Relaxed structures: MgB7

In MgB7, one Mg atom in 8 (12-fold site) was replaced by Sn, Sb or Te. All runs used one cell of 64 atoms, in which the atoms and the lattice relaxed.

MgB7 (C2/m), relaxed in r2SCAN+rVV10:
{"group": "C2/m", "cell": {"a": 10.047, "b": 10.422, "c": 5.954, "beta": 126.33}, "sites": [["B", "8j", 0.0737, 0.3325, 0.8237], ["B", "8j", 0.0867, 0.1861, 0.9924], ["B", "8j", 0.0868, 0.1861, 0.6811], ["B", "8j", 0.1346, 0.3915, 0.3846], ["B", "8j", 0.2053, 0.3281, 0.7083], ["B", "8j", 0.2053, 0.3281, 0.2023], ["B", "8j", 0.2256, 0.0837, 0.9757], ["Mg", "2b", 0, 0.5, 0], ["Mg", "2d", 0, 0.5, 0.5], ["Mg", "4i", 0.1143, 0, 0.3644]]}

MgB7 (started in C2/m), relaxed in HISS:
{"group": "Imma", "cell": {"a": 5.919, "b": 10.371, "c": 8.05}, "sites": [["B", "8h", 0, 0.0828, 0.1757], ["B", "8h", 0, 0.1425, 0.3842], ["B", "8h", 0, 0.166, 0.9753], ["B", "16j", 0.1555, 0.0631, 0.837], ["B", "16j", 0.2466, 0.0779, 0.0447], ["Mg", "4c", 0.25, 0.25, 0.25], ["Mg", "4e", 0, 0.25, 0.6341]]}

Sn substituting for Mg (12-fold site) in MgB7 (C2/m), 1 in 8, relaxed in r2SCAN:
{"group": "C2/m", "cell": {"a": 10.092, "b": 10.556, "c": 10.079, "beta": 107.24}, "sites": [["B", "8j", 0.058, 0.3913, 0.6922], ["B", "8j", 0.058, 0.12, 0.1938], ["B", "8j", 0.0896, 0.3144, 0.0036], ["B", "8j", 0.09, 0.1873, 0.5039], ["B", "8j", 0.1046, 0.3291, 0.3992], ["B", "8j", 0.1058, 0.176, 0.8991], ["B", "8j", 0.151, 0.3304, 0.8539], ["B", "8j", 0.1511, 0.1743, 0.3566], ["B", "8j", 0.1618, 0.3329, 0.5872], ["B", "8j", 0.165, 0.1703, 0.0885], ["B", "8j", 0.2364, 0.0837, 0.5125], ["B", "8j", 0.237, 0.4164, 0.0138], ["B", "8j", 0.2451, 0.1867, 0.659], ["B", "8j", 0.2485, 0.3158, 0.1618], ["Mg", "2d", 0, 0.5, 0.5], ["Mg", "4i", 0.0667, 0.5, 0.1803], ["Mg", "4i", 0.0695, 0, 0.679], ["Mg", "4i", 0.2489, 0, 0.2561], ["Sn", "2a", 0, 0, 0]]}

Sn substituting for Mg (12-fold site) in MgB7 (C2/m), 1 in 8, relaxed in PBEsol:
{"group": "C2/m", "cell": {"a": 10.067, "b": 10.531, "c": 10.053, "beta": 107.15}, "sites": [["B", "8j", 0.0576, 0.3921, 0.6926], ["B", "8j", 0.0578, 0.1204, 0.1941], ["B", "8j", 0.0897, 0.3145, 0.0039], ["B", "8j", 0.09, 0.1875, 0.5041], ["B", "8j", 0.1046, 0.3292, 0.3993], ["B", "8j", 0.1059, 0.1763, 0.8994], ["B", "8j", 0.151, 0.3306, 0.8539], ["B", "8j", 0.1513, 0.1744, 0.3567], ["B", "8j", 0.1615, 0.3329, 0.5876], ["B", "8j", 0.1648, 0.1705, 0.0888], ["B", "8j", 0.2365, 0.0838, 0.5124], ["B", "8j", 0.2375, 0.4162, 0.0136], ["B", "8j", 0.2449, 0.1868, 0.659], ["B", "8j", 0.2482, 0.3156, 0.1617], ["Mg", "2d", 0, 0.5, 0.5], ["Mg", "4i", 0.0687, 0.5, 0.1803], ["Mg", "4i", 0.0697, 0, 0.6783], ["Mg", "4i", 0.2485, 0, 0.2559], ["Sn", "2a", 0, 0, 0]]}

Sn substituting for Mg (12-fold site) in MgB7 (C2/m), 1 in 8, relaxed in r2SCAN+rVV10:
{"group": "C2/m", "cell": {"a": 10.084, "b": 10.539, "c": 10.072, "beta": 107.21}, "sites": [["B", "8j", 0.0578, 0.3917, 0.6923], ["B", "8j", 0.0579, 0.1194, 0.1941], ["B", "8j", 0.0895, 0.3145, 0.0036], ["B", "8j", 0.09, 0.1871, 0.5039], ["B", "8j", 0.1046, 0.3292, 0.3991], ["B", "8j", 0.1057, 0.1758, 0.8991], ["B", "8j", 0.1509, 0.3305, 0.8538], ["B", "8j", 0.1511, 0.1741, 0.3566], ["B", "8j", 0.1617, 0.333, 0.5873], ["B", "8j", 0.165, 0.1702, 0.0886], ["B", "8j", 0.2364, 0.0836, 0.5125], ["B", "8j", 0.237, 0.4165, 0.0138], ["B", "8j", 0.2451, 0.1866, 0.6591], ["B", "8j", 0.2485, 0.3159, 0.1618], ["Mg", "2d", 0, 0.5, 0.5], ["Mg", "4i", 0.0671, 0.5, 0.1798], ["Mg", "4i", 0.0701, 0, 0.6787], ["Mg", "4i", 0.249, 0, 0.2561], ["Sn", "2a", 0, 0, 0]]}

Sb substituting for Mg (12-fold site) in MgB7 (C2/m), 1 in 8, relaxed in r2SCAN:
{"group": "C2/m", "cell": {"a": 10.075, "b": 10.6, "c": 10.104, "beta": 107.09}, "sites": [["B", "8j", 0.0582, 0.3912, 0.6921], ["B", "8j", 0.059, 0.1231, 0.1963], ["B", "8j", 0.0899, 0.1877, 0.5041], ["B", "8j", 0.09, 0.3141, 0.0039], ["B", "8j", 0.1049, 0.3295, 0.4001], ["B", "8j", 0.1057, 0.1769, 0.8984], ["B", "8j", 0.1501, 0.3309, 0.8541], ["B", "8j", 0.1511, 0.1759, 0.3576], ["B", "8j", 0.1618, 0.3325, 0.5876], ["B", "8j", 0.165, 0.171, 0.0894], ["B", "8j", 0.2355, 0.0838, 0.5121], ["B", "8j", 0.2365, 0.4163, 0.0141], ["B", "8j", 0.2447, 0.1859, 0.6586], ["B", "8j", 0.2478, 0.3154, 0.1615], ["Mg", "2d", 0, 0.5, 0.5], ["Mg", "4i", 0.0632, 0, 0.6759], ["Mg", "4i", 0.0725, 0.5, 0.1877], ["Mg", "4i", 0.2479, 0, 0.2577], ["Sb", "2a", 0, 0, 0]]}

Sb substituting for Mg (12-fold site) in MgB7 (C2/m), 1 in 8, relaxed in PBEsol:
{"group": "C2/m", "cell": {"a": 10.048, "b": 10.575, "c": 10.078, "beta": 107.0}, "sites": [["B", "8j", 0.0579, 0.3922, 0.6926], ["B", "8j", 0.0587, 0.1239, 0.1964], ["B", "8j", 0.0899, 0.188, 0.5043], ["B", "8j", 0.0901, 0.3144, 0.0042], ["B", "8j", 0.1048, 0.3297, 0.4002], ["B", "8j", 0.1057, 0.1773, 0.8988], ["B", "8j", 0.1502, 0.3311, 0.8541], ["B", "8j", 0.1513, 0.1762, 0.3576], ["B", "8j", 0.1615, 0.3326, 0.5879], ["B", "8j", 0.1648, 0.1713, 0.0896], ["B", "8j", 0.2356, 0.0839, 0.5118], ["B", "8j", 0.2373, 0.4161, 0.014], ["B", "8j", 0.2443, 0.186, 0.6586], ["B", "8j", 0.2475, 0.3153, 0.1615], ["Mg", "2d", 0, 0.5, 0.5], ["Mg", "4i", 0.0637, 0, 0.6753], ["Mg", "4i", 0.0738, 0.5, 0.1868], ["Mg", "4i", 0.2472, 0, 0.2577], ["Sb", "2a", 0, 0, 0]]}

Sb substituting for Mg (12-fold site) in MgB7 (C2/m), 1 in 8, relaxed in r2SCAN+rVV10:
{"group": "C2/m", "cell": {"a": 10.068, "b": 10.584, "c": 10.096, "beta": 107.07}, "sites": [["B", "8j", 0.058, 0.3915, 0.6923], ["B", "8j", 0.0588, 0.1226, 0.1965], ["B", "8j", 0.0899, 0.1875, 0.5042], ["B", "8j", 0.0899, 0.3142, 0.004], ["B", "8j", 0.1048, 0.3296, 0.4], ["B", "8j", 0.1056, 0.1767, 0.8984], ["B", "8j", 0.1501, 0.331, 0.8541], ["B", "8j", 0.1511, 0.1757, 0.3575], ["B", "8j", 0.1617, 0.3326, 0.5877], ["B", "8j", 0.165, 0.1709, 0.0895], ["B", "8j", 0.2356, 0.0837, 0.5121], ["B", "8j", 0.2365, 0.4164, 0.0141], ["B", "8j", 0.2446, 0.1858, 0.6587], ["B", "8j", 0.2477, 0.3156, 0.1616], ["Mg", "2d", 0, 0.5, 0.5], ["Mg", "4i", 0.064, 0, 0.6756], ["Mg", "4i", 0.0726, 0.5, 0.187], ["Mg", "4i", 0.248, 0, 0.2576], ["Sb", "2a", 0, 0, 0]]}

Sb substituting for Mg (12-fold site) in MgB7 (C2/m), 1 in 8, relaxed in HSE06:
{"group": "C2/m", "cell": {"a": 10.061, "b": 10.571, "c": 10.083, "beta": 107.07}, "sites": [["B", "8j", 0.0581, 0.3922, 0.6922], ["B", "8j", 0.0591, 0.1222, 0.1969], ["B", "8j", 0.0901, 0.3135, 0.0039], ["B", "8j", 0.0901, 0.1885, 0.5042], ["B", "8j", 0.105, 0.3294, 0.4001], ["B", "8j", 0.1054, 0.1769, 0.8988], ["B", "8j", 0.1509, 0.3304, 0.8541], ["B", "8j", 0.1511, 0.1757, 0.3579], ["B", "8j", 0.1619, 0.3326, 0.5877], ["B", "8j", 0.1646, 0.1708, 0.0891], ["B", "8j", 0.2361, 0.084, 0.5122], ["B", "8j", 0.2371, 0.416, 0.0136], ["B", "8j", 0.2445, 0.1866, 0.6585], ["B", "8j", 0.2483, 0.315, 0.1615], ["Mg", "2d", 0, 0.5, 0.5], ["Mg", "4i", 0.0673, 0, 0.6803], ["Mg", "4i", 0.0695, 0.5, 0.1841], ["Mg", "4i", 0.248, 0, 0.257], ["Sb", "2a", 0, 0, 0]]}

Te substituting for Mg (12-fold site) in MgB7 (C2/m), 1 in 8, relaxed in r2SCAN:
{"group": "C2/m", "cell": {"a": 10.112, "b": 10.594, "c": 10.115, "beta": 107.27}, "sites": [["B", "8j", 0.0568, 0.1189, 0.1985], ["B", "8j", 0.0585, 0.3913, 0.6919], ["B", "8j", 0.09, 0.312, 0.0042], ["B", "8j", 0.09, 0.1878, 0.5041], ["B", "8j", 0.1044, 0.3289, 0.3999], ["B", "8j", 0.107, 0.1766, 0.8963], ["B", "8j", 0.1509, 0.1746, 0.358], ["B", "8j", 0.1511, 0.3306, 0.8538], ["B", "8j", 0.162, 0.3327, 0.5875], ["B", "8j", 0.164, 0.1686, 0.087], ["B", "8j", 0.2336, 0.416, 0.0153], ["B", "8j", 0.2366, 0.0839, 0.513], ["B", "8j", 0.2458, 0.1869, 0.659], ["B", "8j", 0.2471, 0.313, 0.1621], ["Mg", "2d", 0, 0.5, 0.5], ["Mg", "4i", 0.0669, 0.5, 0.1834], ["Mg", "4i", 0.0705, 0, 0.6761], ["Mg", "4i", 0.2484, 0, 0.2567], ["Te", "2a", 0, 0, 0]]}

Te substituting for Mg (12-fold site) in MgB7 (C2/m), 1 in 8, relaxed in PBEsol:
{"group": "C2/m", "cell": {"a": 10.081, "b": 10.566, "c": 10.085, "beta": 107.16}, "sites": [["B", "8j", 0.0569, 0.1196, 0.1984], ["B", "8j", 0.0581, 0.3923, 0.6924], ["B", "8j", 0.0899, 0.1879, 0.5043], ["B", "8j", 0.0901, 0.3124, 0.0044], ["B", "8j", 0.1044, 0.3291, 0.4], ["B", "8j", 0.1069, 0.177, 0.897], ["B", "8j", 0.151, 0.3309, 0.8537], ["B", "8j", 0.1512, 0.1749, 0.358], ["B", "8j", 0.1616, 0.3327, 0.5879], ["B", "8j", 0.164, 0.169, 0.0875], ["B", "8j", 0.2347, 0.416, 0.0151], ["B", "8j", 0.2366, 0.084, 0.5127], ["B", "8j", 0.2454, 0.1868, 0.6589], ["B", "8j", 0.2469, 0.3131, 0.1621], ["Mg", "2d", 0, 0.5, 0.5], ["Mg", "4i", 0.0697, 0.5, 0.1833], ["Mg", "4i", 0.0699, 0, 0.6751], ["Mg", "4i", 0.248, 0, 0.257], ["Te", "2a", 0, 0, 0]]}

Te substituting for Mg (12-fold site) in MgB7 (C2/m), 1 in 8, relaxed in r2SCAN+rVV10:
{"group": "C2/m", "cell": {"a": 10.104, "b": 10.579, "c": 10.108, "beta": 107.25}, "sites": [["B", "8j", 0.0567, 0.1183, 0.1988], ["B", "8j", 0.0583, 0.3914, 0.692], ["B", "8j", 0.0899, 0.312, 0.0042], ["B", "8j", 0.09, 0.1876, 0.5042], ["B", "8j", 0.1043, 0.329, 0.3998], ["B", "8j", 0.107, 0.1764, 0.8962], ["B", "8j", 0.1509, 0.1744, 0.358], ["B", "8j", 0.151, 0.3305, 0.8537], ["B", "8j", 0.1619, 0.3327, 0.5876], ["B", "8j", 0.164, 0.1685, 0.0871], ["B", "8j", 0.2335, 0.4161, 0.0153], ["B", "8j", 0.2366, 0.0838, 0.513], ["B", "8j", 0.2458, 0.1868, 0.6591], ["B", "8j", 0.2469, 0.3131, 0.1621], ["Mg", "2d", 0, 0.5, 0.5], ["Mg", "4i", 0.0669, 0.5, 0.1826], ["Mg", "4i", 0.0713, 0, 0.6758], ["Mg", "4i", 0.2486, 0, 0.2566], ["Te", "2a", 0, 0, 0]]}

Te substituting for Mg (12-fold site) in MgB7 (C2/m), 1 in 8, relaxed in HISS:
{"group": "C2/m", "cell": {"a": 10.041, "b": 10.535, "c": 10.048, "beta": 107.22}, "sites": [["B", "8j", 0.0577, 0.1203, 0.1974], ["B", "8j", 0.0588, 0.3927, 0.6919], ["B", "8j", 0.09, 0.1884, 0.5042], ["B", "8j", 0.0902, 0.3123, 0.0043], ["B", "8j", 0.1046, 0.329, 0.4], ["B", "8j", 0.1064, 0.1772, 0.8972], ["B", "8j", 0.1513, 0.1752, 0.358], ["B", "8j", 0.1513, 0.3306, 0.8541], ["B", "8j", 0.1621, 0.3329, 0.5873], ["B", "8j", 0.164, 0.1693, 0.0874], ["B", "8j", 0.2351, 0.4158, 0.0148], ["B", "8j", 0.2364, 0.0842, 0.5128], ["B", "8j", 0.2453, 0.1871, 0.6587], ["B", "8j", 0.2476, 0.3131, 0.1617], ["Mg", "2d", 0, 0.5, 0.5], ["Mg", "4i", 0.0658, 0, 0.675], ["Mg", "4i", 0.068, 0.5, 0.1855], ["Mg", "4i", 0.2479, 0, 0.257], ["Te", "2a", 0, 0, 0]]}

Te substituting for Mg (12-fold site) in MgB7 (C2/m), 1 in 8, relaxed in HSE06:
{"group": "C2/m", "cell": {"a": 10.074, "b": 10.583, "c": 10.08, "beta": 107.19}, "sites": [["B", "8j", 0.0577, 0.1219, 0.1972], ["B", "8j", 0.0587, 0.3921, 0.6921], ["B", "8j", 0.0899, 0.1883, 0.5043], ["B", "8j", 0.0902, 0.3128, 0.0044], ["B", "8j", 0.1046, 0.3292, 0.3999], ["B", "8j", 0.1063, 0.1775, 0.8974], ["B", "8j", 0.1512, 0.3308, 0.854], ["B", "8j", 0.1512, 0.1754, 0.3579], ["B", "8j", 0.1619, 0.3327, 0.5875], ["B", "8j", 0.164, 0.1699, 0.0877], ["B", "8j", 0.2355, 0.4159, 0.0147], ["B", "8j", 0.2363, 0.0841, 0.5125], ["B", "8j", 0.2451, 0.1868, 0.6587], ["B", "8j", 0.2476, 0.3137, 0.1618], ["Mg", "2d", 0, 0.5, 0.5], ["Mg", "4i", 0.0651, 0, 0.6755], ["Mg", "4i", 0.0685, 0.5, 0.1851], ["Mg", "4i", 0.2475, 0, 0.257], ["Te", "2a", 0, 0, 0]]}
